Cubic NiAu2Sn from first principles

This crystal was modelled from AgCu2Sn (F-43m; itself made from Cu3Sn by substitution) by replacing Cu by Pd, then replacing Pd by Au, then replacing Ag by Ni.

How was it computed?
PBE: plane-wave DFT (GPAW), gave the structure
MACE-MPA-0: machine-learned potential, relaxed for itself

Computing times, on virtual CPUs of a shared server
Method | k-points | One run
PBE (GPAW) | 10×10×10 | 1.8 min on 2 CPUs
r2SCAN (VASP) | 10×10×10 | not given
MACE-MPA-0 | n/a | under 1 s on 1 CPU
One run is the wall time to compute the 4-atom cell from scratch, at fixed geometry with those k-points, plus any analysis of its bands, orbitals and charges, which differs between methods.

A machine-learned potential finds that this structure, once disturbed, distorts and gains at least 59 meV per atom. The density of states is a broadened average over interpolated bands, and can be 20% or more from the value at the Fermi level itself. The properties listed below are for a state with no moment on Ni. The Fermi velocity is from interpolated bands, which at times puts it 10 to 20% too low.

Where are the atoms?
data_NiAu2Sn
_symmetry_space_group_name_H-M 'F-43m'
_symmetry_Int_Tables_number 216
_cell_length_a 6.541
_cell_length_b 6.541
_cell_length_c 6.541
_cell_angle_alpha 90
_cell_angle_beta 90
_cell_angle_gamma 90
loop_
_atom_site_label
_atom_site_fract_x
_atom_site_fract_y
_atom_site_fract_z
Au1 0 0 0.5
Au2 0.25 0.25 0.75
Ni1 0.25 0.25 0.25
Sn1 0 0 0

What does the calculation predict?
Property | PBE | MACE-MPA-0
Formation energy (eV/atom) | 0.031 | 0.015
Volume per atom (Å³) | 17.49 | 17.34
Density of states at E_F (states/eV per atom) | 0.57 | n/a
Mean Fermi velocity (10⁵ m/s) | 6.1 | n/a

It has no band gap in PBE.

What is known of its stability?
At 0 K, MACE-MPA-0 finds almost no stiffness against one strain. In PBE it is unstable against its elements.